Relaxed structures: GaSe

Biaxial strain was applied to GaSe in the (0001) plane. Positive strain is tensile. The atoms and the rest of the lattice relaxed, so that the only stress is the imposed one.

GaSe (R-3m), relaxed in HSE06+D3 (VASP):
{"group": "R-3m", "cell": {"a": 3.771, "c": 24.469}, "sites": [["Ga", "6c", 0, 0, 0.0499], ["Se", "6c", 0, 0, 0.2366]]}

GaSe (R-3m), -1.5% biaxial strain in the (0001) plane, relaxed in HSE06+D3 (VASP):
{"group": "R-3m", "cell": {"a": 3.715, "c": 24.671}, "sites": [["Ga", "6c", 0, 0, 0.0495], ["Se", "6c", 0, 0, 0.2363]]}

GaSe (R-3m), -1.5% biaxial strain in the (0001) plane, relaxed in rev-vdW-DF2 (Quantum ESPRESSO):
{"group": "R-3m", "cell": {"a": 3.743, "c": 24.187}, "sites": [["Ga", "6c", 0, 0, 0.0504], ["Se", "6c", 0, 0, 0.2334]]}

GaSe (R-3m), -1.5% biaxial strain in the (0001) plane, relaxed in r2SCAN+D3(BJ) (VASP):
{"group": "R-3m", "cell": {"a": 3.707, "c": 24.221}, "sites": [["Ga", "6c", 0, 0, 0.05], ["Se", "6c", 0, 0, 0.2347]]}

GaSe (R-3m), -1.5% biaxial strain in the (0001) plane, relaxed in PBEsol+D3 (GPAW):
{"group": "R-3m", "cell": {"a": 3.7, "c": 23.606}, "sites": [["Ga", "6c", 0, 0, 0.0512], ["Se", "6c", 0, 0, 0.2314]]}

GaSe (R-3m), -3% biaxial strain in the (0001) plane, relaxed in HSE06+D3 (VASP):
{"group": "R-3m", "cell": {"a": 3.659, "c": 24.816}, "sites": [["Ga", "6c", 0, 0, 0.0492], ["Se", "6c", 0, 0, 0.2358]]}

GaSe (R-3m), -3% biaxial strain in the (0001) plane, relaxed in rev-vdW-DF2 (Quantum ESPRESSO):
{"group": "R-3m", "cell": {"a": 3.686, "c": 24.387}, "sites": [["Ga", "6c", 0, 0, 0.05], ["Se", "6c", 0, 0, 0.2331]]}

GaSe (R-3m), -3% biaxial strain in the (0001) plane, relaxed in r2SCAN+D3(BJ) (VASP):
{"group": "R-3m", "cell": {"a": 3.651, "c": 24.388}, "sites": [["Ga", "6c", 0, 0, 0.0496], ["Se", "6c", 0, 0, 0.2343]]}

GaSe (R-3m), -3% biaxial strain in the (0001) plane, relaxed in PBEsol+D3 (GPAW):
{"group": "R-3m", "cell": {"a": 3.644, "c": 23.816}, "sites": [["Ga", "6c", 0, 0, 0.0507], ["Se", "6c", 0, 0, 0.2311]]}

GaSe (R-3m), -4.5% biaxial strain in the (0001) plane, relaxed in HSE06+D3 (VASP):
{"group": "R-3m", "cell": {"a": 3.602, "c": 25.048}, "sites": [["Ga", "6c", 0, 0, 0.0487], ["Se", "6c", 0, 0, 0.2356]]}

GaSe (R-3m), -4.5% biaxial strain in the (0001) plane, relaxed in rev-vdW-DF2 (Quantum ESPRESSO):
{"group": "R-3m", "cell": {"a": 3.629, "c": 24.585}, "sites": [["Ga", "6c", 0, 0, 0.0495], ["Se", "6c", 0, 0, 0.2329]]}

GaSe (R-3m), -4.5% biaxial strain in the (0001) plane, relaxed in r2SCAN+D3(BJ) (VASP):
{"group": "R-3m", "cell": {"a": 3.594, "c": 24.559}, "sites": [["Ga", "6c", 0, 0, 0.0493], ["Se", "6c", 0, 0, 0.234]]}

GaSe (R-3m), -4.5% biaxial strain in the (0001) plane, relaxed in PBEsol+D3 (GPAW):
{"group": "R-3m", "cell": {"a": 3.588, "c": 24.019}, "sites": [["Ga", "6c", 0, 0, 0.0503], ["Se", "6c", 0, 0, 0.2308]]}

GaSe (R-3m), -4.5% biaxial strain in the (0001) plane, other dimensions held, relaxed in HSE06+D3 (VASP):
{"group": "R-3m", "cell": {"a": 3.602, "c": 24.508}, "sites": [["Ga", "6c", 0, 0, 0.0496], ["Se", "6c", 0, 0, 0.2338]]}

GaSe (R-3m), -4.5% biaxial strain in the (0001) plane, other dimensions held, relaxed in rev-vdW-DF2 (Quantum ESPRESSO):
{"group": "R-3m", "cell": {"a": 3.629, "c": 23.993}, "sites": [["Ga", "6c", 0, 0, 0.0505], ["Se", "6c", 0, 0, 0.2309]]}

GaSe (R-3m), -4.5% biaxial strain in the (0001) plane, other dimensions held, relaxed in r2SCAN+D3(BJ) (VASP):
{"group": "R-3m", "cell": {"a": 3.594, "c": 24.033}, "sites": [["Ga", "6c", 0, 0, 0.0501], ["Se", "6c", 0, 0, 0.2322]]}

GaSe (R-3m), -4.5% biaxial strain in the (0001) plane, other dimensions held, relaxed in PBEsol+D3 (GPAW):
{"group": "R-3m", "cell": {"a": 3.588, "c": 23.39}, "sites": [["Ga", "6c", 0, 0, 0.0513], ["Se", "6c", 0, 0, 0.2287]]}
